Relaxed structures: CdHgSe2

One point defect at a time was put into CdHgSe2: Cd vacancy; Hg vacancy; Cd interstitial. The perfect cell has 32 atoms. Its lattice was held, and the atoms relaxed.

A neutral Cd vacancy in CdHgSe2 (I-42d), 32-atom cell, relaxed in r2SCAN:
{"group": "I-4", "cell": {"a": 8.703, "c": 24.668}, "sites": [["Cd", "2a", 0, 0, 0], ["Cd", "2b", 0, 0, 0.5], ["Cd", "2c", 0, 0.5, 0.25], ["Cd", "8g", 0.2436, 0.7479, 0.872], ["Hg", "4e", 0, 0, 0.2392], ["Hg", "4f", 0, 0.5, 0.0007], ["Hg", "8g", 0.2379, 0.2491, 0.8693], ["Se", "8g", 0.0007, 0.7505, 0.5632], ["Se", "8g", 0.0007, 0.2476, 0.0645], ["Se", "8g", 0.001, 0.7533, 0.3114], ["Se", "8g", 0.0033, 0.7286, 0.8062]]}

A neutral Cd vacancy in CdHgSe2 (I-42d), 32-atom cell, relaxed in PBEsol:
{"group": "I-4", "cell": {"a": 8.632, "c": 24.462}, "sites": [["Cd", "2a", 0, 0, 0], ["Cd", "2b", 0, 0, 0.5], ["Cd", "2c", 0, 0.5, 0.25], ["Cd", "8g", 0.242, 0.7482, 0.8714], ["Hg", "4e", 0, 0, 0.2399], ["Hg", "4f", 0, 0.5, 0.001], ["Hg", "8g", 0.2373, 0.2496, 0.8696], ["Se", "8g", 0.0003, 0.75, 0.5633], ["Se", "8g", 0.0007, 0.2474, 0.0648], ["Se", "8g", 0.0007, 0.7535, 0.3114], ["Se", "8g", 0.0026, 0.7265, 0.8052]]}

A neutral Hg vacancy in CdHgSe2 (I-42d), 32-atom cell, relaxed in r2SCAN:
{"group": "I-4", "cell": {"a": 8.703, "c": 24.668}, "sites": [["Cd", "4e", 0, 0, 0.2537], ["Cd", "4f", 0, 0.5, 0.5005], ["Cd", "8g", 0.2418, 0.2511, 0.3723], ["Hg", "2a", 0, 0, 0], ["Hg", "2b", 0, 0, 0.5], ["Hg", "2d", 0, 0.5, 0.75], ["Hg", "8g", 0.2318, 0.7514, 0.3698], ["Se", "8g", 0.0002, 0.7528, 0.8128], ["Se", "8g", 0.0004, 0.7498, 0.564], ["Se", "8g", 0.0007, 0.2517, 0.0632], ["Se", "8g", 0.005, 0.2653, 0.306]]}

A neutral Hg vacancy in CdHgSe2 (I-42d), 32-atom cell, relaxed in PBEsol:
{"group": "I-4", "cell": {"a": 8.632, "c": 24.462}, "sites": [["Cd", "4e", 0, 0, 0.2547], ["Cd", "4f", 0, 0.5, 0.5009], ["Cd", "8g", 0.2403, 0.2511, 0.3717], ["Hg", "2a", 0, 0, 0], ["Hg", "2b", 0, 0, 0.5], ["Hg", "2d", 0, 0.5, 0.75], ["Hg", "8g", 0.2327, 0.7505, 0.3699], ["Se", "8g", 0, 0.7533, 0.8125], ["Se", "8g", 0.0003, 0.2519, 0.0633], ["Se", "8g", 0.0003, 0.7504, 0.5644], ["Se", "8g", 0.0039, 0.2689, 0.3049]]}

A neutral Cd interstitial in CdHgSe2 (I-42d), 32-atom cell, relaxed in r2SCAN:
33
Lattice="-6.1536 -6.1536 0 -6.1536 6.1536 0 -6.1536 0 -12.334" pbc="T T T"
Hg -15.466 0.003 -12.327
Hg -12.392 0.009 -12.323
Se -7.804 1.518 -10.85
Se -10.842 -1.549 -10.816
Se -13.812 1.696 -10.607
Se -11.002 4.471 -10.621
Hg -12.418 -3.096 -9.319
Cd -15.48 -0.001 -9.279
Cd -9.318 0 -9.295
Hg -12.4 3.083 -8.815
Se -10.89 -4.627 -7.776
Se -13.918 -1.533 -7.781
Se -7.884 -1.433 -7.571
Se -10.76 1.437 -7.583
Hg -9.45 -3.083 -6.166
Cd -12.402 -0.08 -6.18
Cd -6.244 0.082 -6.161
Hg -9.208 3.091 -6.161
Se -7.861 -4.701 -4.757
Se -4.631 -1.449 -4.739
Se -10.918 -1.552 -4.567
Se -7.749 1.551 -4.563
Cd -6.248 -3.079 -3.503
Hg -9.328 -0.009 -3.07
Hg -3.153 0 -3.012
Cd -6.261 3.08 -3.024
Se -7.632 -1.704 -1.732
Se -11.027 1.699 -1.727
Se -4.704 1.567 -1.517
Se -7.774 4.603 -1.487
Cd -3.181 -3.109 -0.012
Cd -0.053 0.002 -0.003
Cd -3.164 3.113 -0.001

A neutral Cd interstitial in CdHgSe2 (I-42d), 32-atom cell, relaxed in PBEsol:
33
Lattice="-6.1035 -6.1035 0 -6.1035 6.1035 0 -6.1035 0 -12.231" pbc="T T T"
Hg -15.343 0.002 -12.228
Hg -12.308 0 -12.226
Se -7.738 1.51 -10.756
Se -10.758 -1.533 -10.728
Se -13.7 1.679 -10.533
Se -10.911 4.439 -10.543
Hg -12.311 -3.07 -9.235
Cd -15.353 0 -9.209
Cd -9.242 -0.001 -9.221
Hg -12.294 3.054 -8.754
Se -10.797 -4.591 -7.707
Se -13.807 -1.52 -7.716
Se -7.817 -1.425 -7.513
Se -10.674 1.423 -7.52
Hg -9.37 -3.055 -6.115
Cd -12.303 -0.082 -6.125
Cd -6.196 0.079 -6.108
Hg -9.137 3.062 -6.112
Se -7.798 -4.662 -4.712
Se -4.585 -1.432 -4.698
Se -10.82 -1.536 -4.526
Se -7.691 1.536 -4.521
Cd -6.191 -3.051 -3.478
Hg -9.252 -0.007 -3.027
Hg -3.127 0.006 -2.979
Cd -6.207 3.055 -3.002
Se -7.568 -1.692 -1.711
Se -10.939 1.685 -1.702
Se -4.67 1.553 -1.499
Se -7.711 4.565 -1.475
Cd -3.158 -3.084 -0.009
Cd -0.057 0.004 -0.002
Cd -3.137 3.087 -0.002
